Relaxed structures: Zr2GaC

Films of Zr2GaC with (11-20) faces were cut to different thicknesses. Each has the bulk's composition, and bare surfaces. Indices refer to the conventional cell of the ordered crystal (R-3m). The in-plane lattice was held at the bulk's, and all atoms relaxed.

The (11-20) surface of Zr2GaC (R-3m), 4.9 Å film, relaxed in r2SCAN (VASP):
12
Lattice="7.269 -0.0117 0 -1.5189 5.5688 0 0 0 16.297" pbc="T T F"
C 3.634 -0.006 6.615
Zr 1.967 1.392 6.586
Ga -0.759 2.784 6.561
Zr 3.783 4.166 6.586
Ga 0 0 8.148
Zr 4.637 1.251 8.148
C 2.875 2.779 8.148
Zr 1.113 4.306 8.148
C 3.634 -0.006 9.682
Zr 1.967 1.392 9.711
Ga -0.759 2.784 9.736
Zr 3.783 4.166 9.711

The (11-20) surface of Zr2GaC (R-3m), 4.9 Å film, relaxed in PBEsol (VASP):
12
Lattice="7.2372 -0.0006 0 -1.5039 5.5137 0 0 0 16.297" pbc="T T F"
C 3.619 0 6.614
Zr 1.966 1.405 6.596
Ga -0.752 2.757 6.623
Zr 3.767 4.108 6.596
Ga 0 0 8.148
Zr 4.606 1.237 8.148
C 2.867 2.757 8.148
Zr 1.127 4.276 8.148
C 3.619 0 9.683
Zr 1.966 1.405 9.701
Ga -0.752 2.757 9.674
Zr 3.767 4.108 9.701

The (11-20) surface of Zr2GaC (R-3m), 6.6 Å film, relaxed in r2SCAN (VASP):
16
Lattice="7.269 -0.0117 0 -1.5189 5.5688 0 0 0 17.9455" pbc="T T F"
Zr 1.986 1.4 6.51
Zr 3.764 4.157 6.51
C 3.634 -0.006 6.626
Ga -0.759 2.784 6.818
Ga 0 0 7.993
C 2.875 2.779 8.024
Zr 4.609 1.234 8.157
Zr 1.141 4.323 8.157
Zr 1.9 1.539 9.788
Zr 3.85 4.018 9.788
C 3.634 -0.006 9.922
Ga -0.759 2.784 9.953
Ga 0 0 11.128
C 2.875 2.779 11.319
Zr 4.523 1.373 11.435
Zr 1.227 4.184 11.435

The (11-20) surface of Zr2GaC (R-3m), 6.6 Å film, relaxed in PBEsol (VASP):
16
Lattice="7.2372 -0.0006 0 -1.5039 5.5137 0 0 0 17.9455" pbc="T T F"
Zr 1.977 1.4 6.54
Zr 3.756 4.114 6.54
C 3.619 0 6.629
Ga -0.752 2.757 6.865
Ga 0 0 8.021
C 2.867 2.757 8.044
Zr 4.582 1.222 8.172
Zr 1.151 4.291 8.172
Zr 1.903 1.534 9.773
Zr 3.83 3.979 9.773
C 3.619 0 9.902
Ga -0.752 2.757 9.925
Ga 0 0 11.081
C 2.867 2.757 11.317
Zr 4.508 1.357 11.406
Zr 1.225 4.156 11.406

The (11-20) surface of Zr2GaC (R-3m), 8.2 Å film, relaxed in r2SCAN (VASP):
20
Lattice="7.269 -0.0117 0 -1.5189 5.5688 0 0 0 19.594" pbc="T T F"
Zr 1.987 1.406 6.518
Zr 3.763 4.151 6.518
C 3.634 -0.006 6.618
Ga -0.759 2.784 6.697
Ga 0 0 7.956
Zr 4.614 1.243 8.134
C 2.875 2.779 8.059
Zr 1.136 4.314 8.134
C 3.634 -0.006 9.797
Zr 1.893 1.521 9.797
Ga -0.759 2.784 9.797
Zr 3.857 4.037 9.797
Zr 4.614 1.243 11.46
C 2.875 2.779 11.535
Zr 1.136 4.314 11.46
Ga 0 0 11.638
Ga -0.759 2.784 12.897
C 3.634 -0.006 12.976
Zr 1.987 1.406 13.076
Zr 3.763 4.151 13.076

The (11-20) surface of Zr2GaC (R-3m), 8.2 Å film, relaxed in PBEsol (VASP):
20
Lattice="7.2372 -0.0006 0 -1.5039 5.5137 0 0 0 19.594" pbc="T T F"
C 3.619 0 6.626
Zr 1.976 1.409 6.557
Zr 3.758 4.104 6.557
Ga -0.752 2.757 6.774
Ga 0 0 8.003
Zr 4.587 1.233 8.149
C 2.867 2.757 8.086
Zr 1.146 4.28 8.149
C 3.619 0 9.797
Zr 1.894 1.514 9.797
Ga -0.752 2.757 9.797
Zr 3.839 3.999 9.797
Zr 4.587 1.233 11.445
Zr 1.146 4.28 11.445
C 2.867 2.757 11.508
Ga 0 0 11.591
Ga -0.752 2.757 12.82
C 3.619 0 12.968
Zr 1.976 1.409 13.037
Zr 3.758 4.104 13.037

The (11-20) surface of Zr2GaC (R-3m), 9.9 Å film, relaxed in r2SCAN (VASP):
24
Lattice="7.269 -0.0117 0 -1.5189 5.5688 0 0 0 21.2425" pbc="T T F"
Zr 1.981 1.395 6.513
Zr 3.769 4.162 6.513
C 3.634 -0.006 6.618
Ga -0.759 2.784 6.618
Ga 0 0 7.937
C 2.875 2.779 8.037
Zr 4.623 1.25 8.13
Zr 1.127 4.308 8.13
C 3.634 -0.006 9.811
Zr 1.902 1.524 9.779
Zr 3.848 4.033 9.779
Ga -0.759 2.784 9.869
Ga 0 0 11.374
C 2.875 2.779 11.431
Zr 4.608 1.249 11.464
Zr 1.142 4.308 11.464
Zr 1.886 1.523 13.113
Zr 3.864 4.034 13.113
C 3.634 -0.006 13.205
Ga -0.759 2.784 13.305
Ga 0 0 14.625
C 2.875 2.779 14.625
Zr 4.528 1.378 14.73
Zr 1.222 4.179 14.73

The (11-20) surface of Zr2GaC (R-3m), 9.9 Å film, relaxed in PBEsol (VASP):
24
Lattice="7.2372 -0.0006 0 -1.5039 5.5137 0 0 0 21.2425" pbc="T T F"
C 3.619 0 6.637
Zr 1.976 1.401 6.557
Zr 3.758 4.112 6.557
Ga -0.752 2.757 6.728
Ga 0 0 7.985
C 2.867 2.757 8.075
Zr 4.595 1.238 8.16
Zr 1.138 4.275 8.16
C 3.619 0 9.819
Zr 1.9 1.516 9.782
Zr 3.834 3.997 9.782
Ga -0.752 2.757 9.875
Ga 0 0 11.367
C 2.867 2.757 11.424
Zr 4.586 1.24 11.461
Zr 1.148 4.273 11.461
Zr 1.89 1.519 13.083
Zr 3.843 3.994 13.083
C 3.619 0 13.167
Ga -0.752 2.757 13.257
Ga 0 0 14.515
C 2.867 2.757 14.605
Zr 4.51 1.355 14.686
Zr 1.224 4.158 14.686
